Relaxed structures: Hf3TiN2

In Hf3TiN2, one Ti atom in 6 was replaced by Nb, Sn or Bi. All runs used one cell of 36 atoms, in which the atoms and the lattice relaxed.

Nb substituting for Ti in Hf3TiN2 (Cc), 1 in 6, relaxed in PBE:
36
Lattice="4.3922 5.4051 -2.6753 -4.4007 5.415 2.6805 0.6015 0.0049 10.856" pbc="T T T"
Hf 1.179 1.761 -0.699
N -0.007 5.35 0.043
Hf -1.203 9.102 0.74
Ti 1.787 4.463 0.768
Hf -0.191 0.98 1.997
Hf -0.199 6.403 1.978
Hf 2.833 7.168 2.025
N -1.372 2.743 2.662
N 1.652 5.405 2.697
N -1.376 8.22 2.744
Hf 0.47 3.684 3.45
Hf -2.559 4.466 3.432
Hf 3.499 4.465 3.486
Ti 0.428 9.097 3.476
Hf 1.459 6.377 4.741
Hf -1.567 7.178 4.682
N -2.763 5.377 5.435
N 0.29 8.163 5.397
N 0.317 2.772 5.458
N 3.318 5.345 5.498
Ti 2.104 3.68 6.2
Nb -0.908 4.466 6.156
Hf 0.102 1.756 7.412
Hf -2.934 6.399 7.384
Hf 3.132 6.401 7.43
Hf 0.106 7.184 7.432
N 1.963 2.744 8.123
N -1.076 5.44 8.131
N 4.989 5.408 8.143
N 1.957 8.218 8.199
Hf -2.262 3.695 8.861
Hf 0.773 4.467 8.888
Ti 0.72 9.877 8.904
Hf -1.254 6.395 10.144
Hf 1.766 7.169 10.132
Ti -0.64 3.692 11.6

Sn substituting for Ti in Hf3TiN2 (Cc), 1 in 6, relaxed in PBE:
36
Lattice="4.3299 5.4253 -2.6306 -4.4348 5.5453 2.7022 0.6198 0.0656 10.8425" pbc="T T T"
Hf 1.069 7.303 -0.639
N -0.064 5.431 0.092
Ti 1.76 4.558 0.791
Hf -0.312 1.001 1.975
Hf -0.264 6.496 2.056
Hf 2.755 7.266 2.099
N -1.406 2.846 2.695
N 1.613 5.469 2.731
N -1.448 8.378 2.789
Hf 0.506 3.678 3.426
Hf 3.49 4.522 3.497
Hf -2.578 4.625 3.451
Ti 0.392 9.203 3.51
Hf -1.665 7.373 4.716
Hf 1.38 6.423 4.792
N 0.474 2.629 5.387
N -2.983 5.603 5.372
N 0.232 8.266 5.443
N 3.279 5.414 5.523
Sn -0.743 4.529 6.068
Ti 2.152 3.694 6.19
Hf 0.069 1.838 7.418
Hf -2.963 6.423 7.371
Hf 3.041 6.495 7.466
Hf 0.034 7.398 7.517
N 1.927 2.84 8.129
N 4.929 5.498 8.177
N 1.89 8.385 8.237
N -1.139 5.721 8.353
Hf -2.228 3.786 8.818
Hf 0.756 4.632 8.891
Ti 0.664 10.114 8.941
Hf 1.727 1.891 10.162
Hf -1.325 6.519 10.295
Ti -0.638 3.799 11.608
Hf -0.656 9.288 11.612

Bi substituting for Ti in Hf3TiN2 (Cc), 1 in 6, relaxed in PBE:
36
Lattice="4.332 5.4318 -2.6305 -4.4505 5.5679 2.7128 0.6248 0.0754 10.8699" pbc="T T T"
Hf 1.057 7.332 -0.626
N -0.07 5.454 0.118
Ti -1.267 3.738 0.778
Ti 1.76 4.57 0.799
Hf -0.341 1.008 1.972
Hf -0.267 6.516 2.079
Hf 2.767 7.279 2.107
N -1.408 2.868 2.712
N 1.619 5.481 2.742
N -1.471 8.405 2.802
Hf 0.528 3.668 3.426
Hf -2.613 4.656 3.43
Hf 3.498 4.528 3.511
Ti 0.349 9.23 3.529
Hf -1.687 7.4 4.74
Hf 1.407 6.47 4.787
N -3.066 5.593 5.34
N 0.502 2.572 5.39
N 3.285 5.433 5.538
N 0.222 8.298 5.463
Bi -0.691 4.652 6.063
Ti 2.181 3.687 6.196
Hf 0.083 1.846 7.432
Hf -2.948 6.409 7.367
Hf 3.033 6.511 7.485
Hf 0.02 7.432 7.548
N 1.927 2.86 8.147
N 4.919 5.52 8.196
N 1.88 8.41 8.273
N -1.131 5.745 8.459
Hf -2.236 3.811 8.857
Hf 0.766 4.661 8.96
Ti 0.653 10.146 8.971
Hf 1.722 1.916 10.197
Hf -1.342 6.541 10.366
Hf -0.676 9.322 11.645
